Relaxed structures from a DFT study of P on O's site in TeO2 (P41212)

They can include metastable forms and reference structures, such as a clean host or a free molecule. Learned potentials proposed many of the starting structures, and made any amorphous part.

A periodic cell (O63PTe32, charge +4, atomic moments summing to 0.7 μB), relaxed in r2SCAN:
96
Lattice="0 9.6885 -7.7035 9.6885 0 -7.7035 -9.6885 0 -7.7035" pbc="T T T"
O -1.198 8.887 -20.605
O 1.269 7.732 -19.46
Te -0.162 9.505 -19.168
O -1.771 6.051 -18.765
O -0.694 8.427 -17.729
O 4.277 8.469 -17.743
Te -2.352 7.168 -17.385
Te 2.616 7.124 -17.317
O 1.266 5.524 -16.861
O -3.602 5.551 -16.871
O 3.711 6.529 -15.891
O -1.212 6.609 -15.903
P 0.289 1.38 -15.806
Te 0.013 5.135 -15.505
Te -4.685 5.001 -15.405
O -3.036 3.711 -14.963
O 6.593 8.472 -14.884
O -3.097 8.561 -14.861
O 1.766 8.564 -14.894
O 0.903 2.325 -14.818
O -7.988 8.887 -14.157
O 0.786 6.015 -14.064
O -4.117 6.125 -14
O 5.461 6.055 -13.964
Te -2.506 2.572 -13.555
Te 7.045 7.303 -13.46
Te -2.481 7.404 -13.537
Te 2.332 7.47 -13.479
Te -7.269 7.341 -13.173
O -1.245 4.18 -13.017
O -1.255 8.998 -12.986
O 3.569 9.063 -12.969
Te 2.571 2.234 -12.869
O -6.027 4.175 -12.934
O 3.529 3.92 -12.798
O -5.982 8.898 -12.781
O -3.608 3.085 -12.114
O 1.15 7.925 -12.067
O 1.069 2.875 -12.018
O 6.067 3.095 -12.002
O -3.573 7.85 -11.996
O 5.963 7.89 -12.036
Te -4.788 4.706 -11.629
Te -0.159 4.686 -11.571
Te -0.124 9.516 -11.563
Te 4.712 9.567 -11.55
Te 4.741 4.712 -11.469
Te -4.697 9.386 -11.498
O -6.511 1.29 -11.125
O 3.127 1.434 -11.137
O -1.718 5.959 -11.108
O 3.16 5.996 -11.077
O -1.676 1.12 -11.04
O -6.44 6.032 -11.022
O -5.238 3.584 -10.163
O 8.922 3.602 -10.176
O -0.687 3.578 -10.143
O -0.705 8.437 -10.122
O 4.098 8.487 -10.138
O 4.231 3.649 -10.023
Te 7.279 2.331 -9.811
Te -6.894 2.516 -9.752
Te -2.315 7.011 -9.652
Te -2.247 2.275 -9.636
Te 2.58 7.081 -9.641
Te 2.525 2.402 -9.49
O -8.658 1.215 -9.427
O 1.311 0.763 -9.152
O -3.599 5.477 -9.158
O 1.301 5.471 -9.176
O -3.544 0.662 -9.101
O 6.17 0.665 -9.142
O -6.005 1.74 -8.288
O 8.469 1.733 -8.328
O -1.215 6.376 -8.282
O 3.719 1.741 -8.243
O -1.118 1.78 -8.214
O 3.686 6.616 -8.197
Te 5.05 0.125 -7.711
Te -4.713 0.191 -7.711
Te 0.189 0.211 -7.702
Te 0.243 4.933 -7.699
Te -4.71 4.951 -7.725
Te 0.135 8.652 -7.585
O -3.101 3.691 -7.197
O 1.884 3.74 -7.17
O 0.744 6.255 -6.423
O -4.227 1.305 -6.251
O 0.724 1.344 -6.304
O 5.586 1.283 -6.329
Te -2.552 2.562 -5.797
Te 2.355 2.573 -5.737
O -1.247 4.172 -5.308
O 1.214 3.161 -4.349
Te -0.146 4.699 -3.879
O -1.793 1.168 -3.421

A periodic cell (O31PTe16, charge +3), relaxed in r2SCAN:
48
Lattice="-9.6885 0 0 0 -9.6885 0 -4.8443 -4.8443 7.7035" pbc="T T T"
Te -4.725 -9.422 0.026
Te -4.758 -4.79 0.03
Te -9.472 -4.696 0.053
P -8.328 -9.431 0.302
O -3.112 -6.055 0.497
O -7.933 -6.06 0.552
O -7.883 -1.262 0.559
O -3.472 -1.339 0.616
O -4.151 -8.455 1.544
O -4.221 -3.768 1.544
O -8.962 -3.574 1.473
Te -7.268 -7.024 2.039
Te -2.624 -7.044 2.021
Te -2.707 -2.34 2.004
Te -7.343 -2.364 2.115
O -11.055 -10.313 2.292
O -6.164 -10.367 2.525
O -11.081 -5.434 2.509
O -6.234 -5.397 2.628
O -8.69 -6.754 3.213
O -8.586 -11.406 3.366
O -3.843 -6.474 3.381
O -3.771 -11.497 3.469
Te -9.926 -9.764 3.703
Te -4.895 -4.793 3.823
Te -4.987 -9.815 3.887
Te -9.845 -4.991 3.864
O -6.64 -3.424 4.244
O -11.478 -8.461 4.282
O -6.564 -8.403 4.341
O -11.296 -3.583 4.377
O -10.395 -10.779 5.209
O -10.337 -6.105 5.293
O -5.635 -10.803 5.376
O -5.466 -5.716 5.452
Te -7.194 -12.083 5.728
Te -11.796 -12.148 5.804
Te -7.328 -7.593 5.843
Te -11.914 -7.431 5.809
O -8.37 -9.159 6.316
O -13.192 -9.029 6.338
O -8.251 -4.17 6.42
O -12.672 -4.305 6.559
O -5.83 -12.872 6.914
O -10.528 -12.496 7.166
O -10.715 -8.003 7.154
O -6.012 -7.874 7.175
Te -5.863 -5.086 7.294

A periodic cell (O63PTe32, charge +3), relaxed in r2SCAN:
96
Lattice="0 9.6885 -7.7035 9.6885 0 -7.7035 -9.6885 0 -7.7035" pbc="T T T"
O -1.34 9.02 -20.764
O 1.109 7.896 -19.744
Te -0.215 9.551 -19.336
Te 4.697 9.547 -19.249
O -1.762 6.076 -18.787
O -0.709 8.491 -17.874
O 4.158 8.487 -17.792
Te 2.575 7.147 -17.288
Te -2.277 7.152 -17.322
O -3.551 5.518 -16.851
O 1.352 5.495 -16.799
O -1.094 6.596 -15.957
O 3.78 6.575 -15.956
O -5.94 6.62 -15.915
Te 8.646 9.445 -15.897
Te 4.926 4.9 -15.362
Te -4.695 4.993 -15.442
Te 0.163 5.025 -15.411
O -3.077 3.653 -14.973
O 1.749 3.58 -14.877
O -7.905 8.417 -14.853
O -3.103 8.502 -14.874
O 1.751 8.526 -14.898
O 6.254 8.374 -14.811
O -4.121 6.057 -13.982
O 0.699 6.098 -13.964
O 5.449 5.968 -13.906
Te -2.62 2.587 -13.49
Te 2.436 2.667 -13.395
Te 6.982 7.329 -13.437
Te -2.589 7.39 -13.446
Te 2.26 7.484 -13.427
Te -7.349 7.3 -13.301
O -6.197 4.246 -12.985
O -1.346 4.188 -12.956
O 3.516 4.249 -12.916
O -6.186 8.998 -12.907
O -1.318 9.059 -12.878
O 3.53 9.074 -12.938
O 1.059 3.005 -12.157
O -3.777 3.135 -12.107
O 5.966 3.145 -12.056
O -3.763 7.897 -12.061
O 5.915 7.865 -11.989
O 1.088 8.087 -12.04
Te -0.156 4.674 -11.583
Te -5.001 4.758 -11.63
Te 9.503 4.775 -11.579
Te 4.712 9.568 -11.551
Te 4.713 4.796 -11.498
O -1.729 1.204 -11.1
O -6.481 1.282 -11.069
O 3.139 1.251 -11.053
O -6.596 6.131 -11.112
O 3.114 6.075 -11.052
O -1.725 6.044 -11.034
O 8.908 3.674 -10.15
O -0.672 3.591 -10.14
O -5.546 3.727 -10.145
O 4.153 3.676 -10.113
O 4.145 8.507 -10.1
O -0.577 8.792 -10.006
Te 7.323 2.432 -9.775
Te -2.249 2.271 -9.623
Te 2.538 2.323 -9.625
Te -6.955 2.352 -9.589
Te -2.496 6.94 -9.593
Te 2.595 7.165 -9.601
O -3.419 0.614 -9.084
O 1.342 0.694 -9.096
O -3.539 5.386 -9.08
O 1.298 5.544 -9.092
O 6.139 0.718 -9.049
O -7.872 0.513 -8.867
O 8.657 1.678 -8.535
O -1.065 1.788 -8.233
O -5.698 1.942 -8.237
O 3.71 1.877 -8.214
O -1.191 6.715 -8.241
Te -4.616 0.171 -7.702
Te 0.152 0.162 -7.734
Te 4.872 0.23 -7.715
Te 0.186 4.99 -7.689
P -8.358 0.243 -7.41
O -3.167 3.648 -7.202
O 1.674 3.657 -7.204
O 5.491 1.27 -6.27
O 0.718 6.11 -6.265
O -4.117 1.221 -6.212
O 0.661 1.213 -6.237
Te -2.574 2.582 -5.756
Te 2.252 2.6 -5.739
O -1.309 4.242 -5.282
O 1.094 3.128 -4.359
Te -0.086 0.055 -3.974
O -1.837 1.305 -3.47

A periodic cell (O31PTe16, charge +3), relaxed in r2SCAN:
48
Lattice="-9.6885 0 0 0 -9.6885 0 -4.8443 -4.8443 7.7035" pbc="T T T"
Te -9.526 -9.461 0.047
O -8.26 -6.467 0.343
O -3.035 -1.311 0.323
O -3.094 -6.058 0.372
O -7.879 -0.932 0.643
O -3.991 -8.636 1.321
O -8.947 -3.576 1.314
P -9.151 -7.211 1.417
O -4.119 -3.607 1.366
Te -2.531 -2.364 1.833
Te -2.659 -7.09 1.89
Te -7.439 -2.206 1.96
O -11.12 -10.369 2.491
Te -6.214 -7.414 2.482
O -6.104 -10.301 2.607
O -8.223 -7.498 2.683
O -1.992 -5.371 2.827
O -6.463 -5.546 2.886
O -4.221 -6.721 3.024
O -3.748 -11.675 3.286
O -8.643 -11.475 3.349
Te -10.147 -4.892 3.82
Te -4.709 -10.063 3.854
Te -9.91 -9.844 3.852
Te -5.048 -4.756 3.994
O -11.462 -8.401 4.293
O -6.302 -8.124 4.3
O -6.495 -3.457 4.324
O -11.226 -3.467 4.494
O -10.341 -6.069 5.264
O -5.449 -10.855 5.381
O -10.325 -10.75 5.424
O -5.502 -5.823 5.455
Te -7.179 -12.167 5.828
Te -11.971 -7.381 5.778
Te -7.14 -7.15 5.833
Te -11.974 -12.179 6.008
O -8.413 -4.139 6.129
O -8.282 -8.854 6.224
O -13.17 -9.023 6.265
O -13.244 -4.063 6.271
O -5.915 -7.789 7.104
O -6.074 -12.793 7.19
O -10.792 -7.893 7.156
O -10.761 -12.785 7.295
Te -9.501 -14.44 7.558
Te -9.494 -9.458 7.561
Te -4.784 -9.395 7.561

A periodic cell (O63PTe32, charge +3), relaxed in r2SCAN:
96
Lattice="0 9.6885 -7.7035 9.6885 0 -7.7035 -9.6885 0 -7.7035" pbc="T T T"
O -1.339 8.994 -20.689
O 1.114 7.911 -19.752
Te -0.202 9.51 -19.286
O -1.814 6.079 -18.728
O 4.246 8.415 -17.769
O -0.703 8.456 -17.816
Te 2.561 7.107 -17.317
Te -2.34 7.225 -17.347
O 1.253 5.516 -16.881
O -3.649 5.606 -16.818
O 3.672 6.532 -15.903
O -1.177 6.644 -15.939
O -6.061 6.681 -15.856
Te 0.002 5.061 -15.551
Te 0.155 0.164 -15.399
Te -4.739 4.992 -15.381
O 1.456 3.19 -15.018
O -3.066 8.404 -14.968
O 1.718 8.467 -14.951
O -3.209 3.637 -14.942
O 6.483 8.398 -14.928
O -7.893 8.625 -14.786
O 0.684 5.971 -14.062
P 0.557 2.403 -14.01
O -4.114 6.093 -13.984
O 5.451 6.001 -13.913
Te -2.502 7.314 -13.56
Te -2.709 2.549 -13.461
Te 2.218 7.396 -13.489
Te 7.022 7.341 -13.436
Te -7.396 7.411 -13.428
O -1.401 9.023 -12.98
Te 3.501 2.279 -12.854
O -6.262 4.215 -12.928
O 3.441 9.012 -12.938
O -1.677 4.293 -12.768
O -6.059 9.056 -12.822
O 1.498 2.131 -12.737
O 3.257 4.128 -12.407
O 5.609 3.002 -12.31
O -3.956 2.959 -12.107
O -3.664 7.717 -12.055
O 0.999 7.872 -12.126
O 5.886 7.912 -12.054
Te 9.442 4.711 -11.582
Te -0.207 9.537 -11.61
Te 4.597 9.604 -11.572
Te -5.037 4.665 -11.545
Te -0.386 4.792 -11.514
Te -4.694 9.283 -11.536
Te 4.649 4.961 -11.282
O -6.619 1.228 -11.073
O -1.741 1.191 -11.085
O 3.417 1.556 -11.056
O -6.569 6.061 -11.063
O 3.156 6.204 -10.986
O -1.667 6.088 -10.921
O -0.669 3.56 -10.137
O 8.942 3.634 -10.124
O -5.551 3.652 -10.053
O -0.731 8.471 -10.147
O 4.095 8.546 -10.07
O 4.184 3.86 -9.842
Te -7.155 2.236 -9.552
Te -2.322 2.228 -9.62
Te 7.361 2.259 -9.63
Te 2.524 2.451 -9.451
Te -2.255 7.224 -9.482
Te 2.517 7.274 -9.527
O -8.392 0.622 -9.163
O -3.518 0.581 -9.174
O 1.358 0.78 -9.151
O 1.246 5.567 -9.183
O 6.146 0.61 -9.104
O -3.526 5.57 -9.054
O 8.515 1.751 -8.252
O -5.924 1.659 -8.237
O -1.146 1.733 -8.233
O 3.731 1.807 -8.216
O -1.099 6.655 -8.128
Te -4.685 0.047 -7.79
Te 0.171 0.165 -7.767
Te 4.97 0.075 -7.731
Te -4.708 4.969 -7.729
Te 0.166 5.019 -7.741
O -3.12 3.596 -7.275
O 1.774 3.596 -7.335
O -4.038 1.089 -6.359
O 0.685 1.222 -6.319
O 5.503 1.159 -6.294
O 0.781 6.055 -6.302
Te -2.604 2.557 -5.798
Te 2.249 2.584 -5.76
O -1.552 4.231 -5.164
O 0.964 3.121 -4.499
O -1.801 1.2 -3.391

A periodic cell (O31PTe16, charge +3), relaxed in r2SCAN:
48
Lattice="-9.6885 0 0 0 -9.6885 0 -4.8443 -4.8443 7.7035" pbc="T T T"
Te -9.507 -4.684 0.038
Te -4.766 -4.627 0.115
O -3.1 -5.747 0.538
O -8.073 -6.142 0.558
O -2.947 -0.854 0.636
O -8.182 -1.089 0.948
O -4.298 -8.134 1.314
O -4.14 -3.336 1.379
P -9.025 -9.523 1.508
O -8.917 -3.567 1.451
Te -2.575 -7.027 1.828
Te -2.551 -2.237 1.835
Te -7.225 -6.987 2.006
Te -7.274 -2.432 2.074
O -6.055 -5.42 2.343
O -5.984 -10.45 2.378
O -10.287 -10.118 2.371
O -10.817 -5.579 2.375
O -3.543 -6.484 3.342
O -3.408 -11.242 3.359
O -8.399 -6.591 3.42
O -8.233 -11.606 3.614
Te -4.972 -9.817 3.836
Te -4.847 -4.966 3.848
Te -9.842 -4.995 3.878
Te -9.688 -9.652 4.326
O -11.512 -3.763 4.294
O -6.715 -8.75 4.413
O -11.332 -8.6 4.49
O -6.563 -3.825 4.546
O -5.484 -6.398 4.901
O -5.446 -11.078 5.145
O -10.399 -11.059 5.338
O -10.368 -6.16 5.266
Te -7.224 -12.089 5.587
Te -12.056 -12.303 5.679
Te -7.076 -7.397 5.668
Te -11.985 -7.378 5.837
O -3.954 -4.348 5.949
O -8.692 -8.943 6.247
O -13.23 -9.015 6.308
O -8.512 -3.984 6.255
Te -5.446 -4.713 7.085
O -11.132 -13.018 7.151
O -6.097 -12.61 7.204
O -6.049 -7.936 7.163
O -10.97 -7.812 7.355
Te -9.565 -14.27 7.693

A periodic cell (O31PTe16, charge +4, atomic moments summing to 0.7 μB), relaxed in r2SCAN:
48
Lattice="-9.6885 0 0 0 -9.6885 0 -4.8443 -4.8443 7.7035" pbc="T T T"
Te -4.628 -9.446 0.004
Te -4.478 -4.814 0.025
O -8.124 -6.127 0.508
O -2.918 -5.881 0.492
O -2.979 -0.947 0.543
O -7.676 -1.133 0.924
O -8.869 -3.564 1.182
O -4.168 -8.183 1.34
O -4.197 -3.437 1.278
Te -7.08 -2.964 1.384
Te -2.531 -7.089 1.949
Te -2.52 -2.139 1.936
Te -7.259 -6.932 1.984
P -7.558 -9.959 2.302
O -10.912 -5.486 2.414
O -6.114 -5.325 2.361
O -10.918 -10.296 2.5
O -5.996 -10.314 2.527
O -8.266 -10.927 3.336
O -3.647 -6.491 3.347
O -3.685 -11.375 3.362
O -8.496 -6.626 3.354
Te -9.908 -5.001 3.917
Te -4.962 -4.853 3.898
Te -9.973 -9.674 4.006
Te -4.815 -9.743 4.031
O -6.608 -3.638 4.303
O -11.695 -8.554 4.41
O -6.524 -8.53 4.389
O -11.464 -3.734 4.377
O -10.522 -6.237 5.25
O -5.548 -6.083 5.174
O -10.348 -10.999 5.284
O -5.489 -10.934 5.336
Te -7.207 -12.174 5.637
Te -12.232 -7.268 5.641
Te -7.134 -7.383 5.748
Te -11.972 -12.24 5.769
O -13.482 -9.048 6.139
O -13.466 -4.177 6.125
O -8.482 -8.969 6.202
O -8.461 -4.064 6.208
O -10.961 -12.869 7.215
O -6.135 -12.715 7.188
O -6.067 -7.963 7.214
O -11.278 -7.968 7.269
Te -4.952 -14.207 7.558
Te -4.871 -9.615 7.583

A periodic cell (O31PTe16, charge +4, atomic moments summing to 0.7 μB), relaxed in r2SCAN:
48
Lattice="-9.6885 0 0 0 -9.6885 0 -4.8443 -4.8443 7.7035" pbc="T T T"
O -8.213 -6.316 0.38
O -3.092 -6.126 0.37
O -3.071 -1.339 0.365
O -7.894 -1.073 0.487
O -4.054 -8.63 1.334
O -8.987 -3.615 1.343
P -8.499 -7.417 1.399
O -4.134 -3.656 1.401
Te -2.517 -2.412 1.846
Te -2.563 -7.138 1.868
Te -7.472 -2.266 1.905
O -11.131 -10.405 2.473
Te -5.957 -7.465 2.548
O -6.098 -10.345 2.56
O -9.412 -7.053 2.554
O -1.861 -5.412 2.68
O -6.389 -5.642 2.98
O -4.091 -6.782 3.081
O -3.727 -11.731 3.331
O -8.641 -11.458 3.284
Te -9.908 -9.854 3.8
Te -10.039 -5.03 3.768
Te -4.738 -10.146 3.856
Te -5.04 -4.706 4.112
O -11.497 -8.557 4.332
O -6.421 -8.133 4.312
O -11.191 -3.579 4.418
O -6.512 -3.486 4.37
O -10.321 -6.173 5.22
O -10.27 -10.864 5.358
O -5.49 -10.898 5.394
O -5.499 -5.783 5.599
Te -11.821 -12.185 5.838
Te -11.973 -7.444 5.765
Te -7.188 -12.176 5.888
Te -7.212 -7.187 5.907
O -13.274 -4.114 6.149
O -8.304 -8.878 6.247
O -8.378 -4.174 6.189
O -13.239 -9.03 6.271
O -6.03 -12.806 7.239
O -10.816 -7.955 7.17
O -5.959 -7.803 7.158
O -10.781 -12.817 7.266
Te -14.328 -14.367 7.621
Te -9.512 -9.478 7.597
Te -4.818 -9.435 7.582
Te -9.525 -4.784 7.563

A periodic cell (O31PTe16, charge +4, net moment 1 μB), relaxed in HSE06:
48
Lattice="-9.6885 0 0 0 -9.6885 0 -4.8443 -4.8443 7.7035" pbc="T T T"
Te -4.705 -4.589 0.022
Te -9.523 -0.974 0.162
O -3.16 -5.863 0.517
O -3.041 -1.128 0.538
O -8.745 -7.32 0.556
O -8.957 -3.423 1.228
O -7.997 -10.429 1.307
O -4.159 -8.339 1.385
O -4.201 -3.474 1.457
Te -2.622 -7.013 1.908
Te -2.567 -2.301 1.905
Te -7.185 -2.267 2.192
O -11.043 -5.415 2.444
O -10.75 -10.467 2.496
O -5.875 -10.497 2.526
Te -7.173 -7.4 2.464
O -6.21 -5.731 2.611
O -8.644 -6.806 3.38
O -3.718 -6.604 3.39
O -3.514 -11.417 3.464
O -8.259 -11.551 3.676
Te -9.908 -4.951 3.838
Te -4.729 -9.936 3.912
Te -9.756 -9.76 3.901
Te -4.967 -5.02 3.944
O -6.644 -8.248 4.211
O -11.298 -3.566 4.348
O -6.504 -3.582 4.299
O -11.334 -8.624 4.41
O -5.557 -10.809 5.317
O -10.442 -6.067 5.251
O -10.084 -10.917 5.354
O -5.569 -6.016 5.401
Te -7.264 -12.17 5.625
Te -11.72 -12.04 5.715
Te -11.915 -7.416 5.754
Te -7.296 -7.311 5.785
O -3.83 -13.313 5.975
O -8.52 -8.855 6.225
O -8.416 -4.089 6.2
O -13.228 -9.076 6.267
O -6.138 -8.128 7.046
O -6.065 -12.825 7.121
O -10.857 -12.818 7.175
O -10.882 -7.846 7.244
P -14.25 -13.127 7.306
Te -14.469 -9.417 7.622
Te -9.513 -14.283 7.661

A periodic cell (O31PTe16, charge +2, net moment 1 μB), relaxed in HSE06:
48
Lattice="-9.6885 0 0 0 -9.6885 0 -4.8443 -4.8443 7.7035" pbc="T T T"
Te -9.45 -9.456 0.03
O -8.379 -6.33 0.285
O -3.119 -6.061 0.417
O -3.07 -1.285 0.445
O -7.93 -1.074 0.573
O -3.984 -8.614 1.292
P -8.444 -7.397 1.391
O -9 -3.636 1.381
O -4.163 -3.613 1.428
Te -5.989 -7.155 1.841
Te -2.551 -7.058 1.911
Te -2.578 -2.329 1.952
Te -7.446 -2.247 1.965
O -11.004 -10.403 2.489
O -6.137 -10.404 2.504
O -1.646 -5.342 2.526
O -9.291 -7.097 2.592
O -6.487 -5.676 3.046
O -3.95 -6.682 3.119
O -8.585 -11.466 3.365
O -3.721 -11.521 3.35
Te -9.993 -5.009 3.803
Te -9.893 -9.872 3.894
Te -4.962 -9.903 3.877
Te -5.05 -4.887 4.072
O -11.499 -8.624 4.415
O -6.462 -8.439 4.381
O -11.258 -3.64 4.41
O -6.474 -3.585 4.455
O -10.371 -6.203 5.165
O -5.544 -10.9 5.347
O -10.322 -10.956 5.364
O -5.423 -6.033 5.491
Te -7.081 -7.325 5.73
Te -11.907 -12.244 5.822
Te -12.009 -7.476 5.795
Te -7.121 -12.211 5.879
O -13.322 -4.156 6.175
O -8.361 -4.211 6.203
O -13.331 -8.979 6.305
O -8.372 -8.9 6.265
O -10.89 -12.932 7.221
O -10.871 -7.959 7.2
O -6.035 -7.818 7.224
O -6.011 -12.749 7.282
Te -9.495 -9.476 7.642
Te -4.893 -9.398 7.637
Te -9.391 -4.885 7.608

A periodic cell (O31PTe16, net moment 1 μB), relaxed in HSE06:
48
Lattice="-9.6885 0 0 0 -9.6885 0 -4.8443 -4.8443 7.7035" pbc="T T T"
Te -4.676 -9.566 0.013
O -3.092 -5.974 0.512
O -7.774 -5.847 0.481
O -7.964 -1.16 0.53
O -3.064 -1.122 0.544
O -4.179 -8.404 1.396
O -9.015 -3.542 1.382
O -4.142 -3.527 1.355
P -9.365 -8.207 1.723
Te -2.599 -7.094 1.927
Te -7.208 -6.935 1.927
Te -7.43 -2.297 1.931
Te -2.586 -2.29 1.938
O -6.135 -10.387 2.442
O -5.988 -5.284 2.36
O -10.995 -10.471 2.547
O -10.861 -5.589 2.454
O -8.545 -11.483 3.347
O -3.737 -11.474 3.332
O -3.681 -6.513 3.332
O -8.25 -6.35 3.419
Te -5.018 -9.866 3.846
Te -9.862 -9.92 3.927
Te -9.796 -4.977 3.867
Te -4.945 -4.904 3.87
O -6.617 -8.574 4.332
O -11.396 -8.542 4.356
O -11.461 -3.744 4.371
O -6.592 -3.668 4.357
O -5.562 -6.133 5.134
O -10.285 -6.153 5.241
O -10.458 -11.041 5.337
O -5.53 -10.958 5.278
Te -7.112 -7.448 5.739
Te -12 -12.345 5.79
Te -7.125 -12.27 5.778
Te -11.917 -7.411 5.754
O -13.25 -8.958 6.243
O -13.32 -4.323 6.187
O -8.445 -8.996 6.266
O -8.465 -4.136 6.282
O -5.987 -8.028 7.127
O -10.949 -12.923 7.226
O -6.018 -12.887 7.152
O -10.848 -7.951 7.19
Te -4.761 -4.906 7.569
Te -14.313 -9.529 7.672
Te -9.537 -9.518 7.697

A periodic cell (O31PTe16, charge +4, net moment 1 μB), relaxed in DD-RSH-CAM:
48
Lattice="-9.6885 0 0 0 -9.6885 0 -4.8443 -4.8443 7.7035" pbc="T T T"
Te -4.676 -4.565 0.012
Te -9.527 -0.953 0.166
O -8.745 -7.324 0.552
O -3.165 -5.831 0.55
O -3.037 -1.081 0.59
O -8.953 -3.398 1.199
O -8.019 -10.451 1.308
O -4.145 -8.308 1.362
O -4.175 -3.439 1.408
Te -2.642 -6.987 1.911
Te -2.577 -2.289 1.899
Te -7.219 -2.262 2.189
O -10.767 -10.501 2.548
O -5.914 -10.509 2.546
Te -7.209 -7.392 2.493
O -11.085 -5.417 2.479
O -6.245 -5.75 2.655
O -3.54 -11.422 3.427
O -8.684 -6.788 3.355
O -3.752 -6.586 3.359
O -8.263 -11.554 3.662
Te -9.941 -4.965 3.841
Te -4.74 -9.987 3.894
Te -9.772 -9.784 3.913
Te -5 -5.053 3.944
O -6.682 -8.225 4.216
O -6.505 -3.608 4.329
O -11.305 -8.646 4.444
O -11.282 -3.574 4.376
O -10.466 -6.082 5.227
O -10.088 -10.941 5.343
O -5.554 -10.837 5.287
O -5.581 -6.035 5.391
Te -7.238 -12.191 5.622
Te -11.698 -12.059 5.727
Te -11.89 -7.44 5.756
Te -7.287 -7.322 5.792
O -3.803 -13.299 5.988
O -8.484 -8.857 6.242
O -8.379 -4.07 6.242
O -13.209 -9.064 6.282
O -6.105 -8.132 6.998
O -6.026 -12.805 7.083
O -10.825 -12.832 7.151
O -10.844 -7.863 7.208
P -14.226 -13.101 7.293
Te -14.449 -9.384 7.606
Te -9.486 -14.258 7.671

A periodic cell (O31PTe16, charge +2, net moment 1 μB), relaxed in DD-RSH-CAM:
48
Lattice="-9.6885 0 0 0 -9.6885 0 -4.8443 -4.8443 7.7035" pbc="T T T"
Te -9.429 -9.418 0.049
O -8.386 -6.289 0.344
O -3.109 -6.043 0.42
O -3.078 -1.254 0.478
O -7.941 -1.043 0.6
O -4.015 -8.575 1.251
P -8.454 -7.357 1.419
O -9.003 -3.594 1.359
O -4.142 -3.596 1.388
Te -5.984 -7.114 1.834
Te -2.58 -7.046 1.89
Te -2.606 -2.315 1.946
Te -7.475 -2.221 1.962
O -11.044 -10.424 2.516
O -6.172 -10.419 2.543
O -9.315 -7.061 2.6
O -1.701 -5.38 2.568
O -4.005 -6.681 3.042
O -6.467 -5.689 3.069
O -8.614 -11.452 3.336
O -3.751 -11.527 3.319
Te -10.026 -5.055 3.793
Te -9.922 -9.898 3.882
Te -4.985 -9.932 3.877
Te -5.055 -4.9 4.082
O -11.483 -8.65 4.439
O -6.416 -8.456 4.418
O -11.256 -3.682 4.429
O -6.454 -3.617 4.481
O -10.392 -6.226 5.148
O -10.345 -10.991 5.323
O -5.552 -10.928 5.324
O -5.416 -6.041 5.479
Te -7.049 -7.342 5.732
Te -11.88 -12.279 5.812
Te -11.981 -7.505 5.798
Te -7.098 -12.233 5.874
O -13.316 -4.151 6.207
O -8.328 -4.205 6.224
O -13.306 -8.971 6.336
O -8.329 -8.874 6.289
O -10.858 -12.951 7.185
O -10.835 -7.979 7.169
O -6.003 -7.808 7.204
O -5.997 -12.751 7.26
Te -9.461 -9.457 7.629
Te -4.873 -9.365 7.637
Te -9.376 -4.867 7.593

A periodic cell (O31PTe16, net moment 1 μB), relaxed in DD-RSH-CAM:
48
Lattice="-9.6885 0 0 0 -9.6885 0 -4.8443 -4.8443 7.7035" pbc="T T T"
Te -4.657 -9.54 0.016
O -3.101 -5.943 0.541
O -7.777 -5.807 0.509
O -7.973 -1.141 0.554
O -3.082 -1.095 0.578
O -4.139 -3.505 1.331
O -4.17 -8.373 1.37
O -9.006 -3.516 1.353
P -9.363 -8.223 1.72
Te -2.623 -7.068 1.926
Te -7.227 -6.886 1.932
Te -7.455 -2.276 1.93
Te -2.616 -2.268 1.941
O -5.999 -5.286 2.382
O -6.164 -10.4 2.469
O -10.881 -5.605 2.48
O -11.026 -10.492 2.582
O -8.57 -11.476 3.32
O -3.768 -11.463 3.307
O -3.704 -6.494 3.304
O -8.269 -6.326 3.399
Te -5.046 -9.89 3.846
Te -9.886 -9.949 3.928
Te -9.82 -4.995 3.867
Te -4.965 -4.922 3.873
O -11.382 -8.567 4.38
O -6.603 -8.591 4.356
O -11.45 -3.769 4.394
O -6.582 -3.694 4.38
O -5.573 -6.153 5.106
O -10.294 -6.174 5.213
O -10.475 -11.07 5.308
O -5.55 -10.983 5.251
Te -7.086 -7.47 5.741
Te -11.889 -7.433 5.749
Te -11.981 -12.372 5.789
Te -7.104 -12.298 5.777
O -13.296 -4.323 6.21
O -8.412 -8.984 6.292
O -13.222 -8.944 6.266
O -8.442 -4.129 6.31
O -5.992 -12.906 7.121
O -5.955 -8.038 7.097
O -10.924 -12.931 7.198
O -10.817 -7.961 7.157
Te -14.429 -4.899 7.564
Te -14.287 -9.504 7.669
Te -9.511 -9.493 7.691

A periodic cell (O31PTe16, charge +2, atomic moments summing to 0.7 μB), relaxed in r2SCAN:
48
Lattice="-9.6885 0 0 0 -9.6885 0 -4.8443 -4.8443 7.7035" pbc="T T T"
Te -9.476 -9.484 0.034
O -8.377 -6.331 0.292
O -3.11 -6.064 0.417
O -3.061 -1.283 0.437
O -7.923 -1.091 0.562
O -3.986 -8.616 1.292
P -8.444 -7.406 1.399
O -9.016 -3.64 1.384
O -4.173 -3.612 1.433
Te -5.982 -7.155 1.84
Te -2.529 -7.07 1.916
Te -2.564 -2.342 1.948
Te -7.432 -2.269 1.963
O -11.002 -10.388 2.482
O -6.135 -10.398 2.497
O -1.636 -5.332 2.525
O -9.29 -7.103 2.602
O -6.491 -5.657 3.049
O -3.937 -6.69 3.132
O -8.586 -11.483 3.367
O -3.718 -11.533 3.354
Te -9.971 -4.989 3.809
Te -9.872 -9.854 3.891
Te -4.951 -9.892 3.876
Te -5.031 -4.867 4.062
O -11.506 -8.622 4.411
O -6.475 -8.441 4.376
O -11.275 -3.636 4.408
O -6.484 -3.578 4.451
O -10.359 -6.199 5.172
O -10.31 -10.956 5.363
O -5.53 -10.899 5.355
O -5.414 -6.03 5.485
Te -7.094 -7.31 5.726
Te -11.928 -12.225 5.822
Te -12.021 -7.459 5.794
Te -7.139 -12.192 5.875
O -13.325 -4.164 6.179
O -8.366 -4.22 6.199
O -13.331 -8.989 6.301
O -8.368 -8.913 6.263
O -10.891 -12.924 7.219
O -10.872 -7.947 7.206
O -6.034 -7.805 7.225
O -6.017 -12.744 7.284
Te -9.51 -9.492 7.645
Te -4.911 -9.414 7.633
Te -9.412 -4.903 7.606
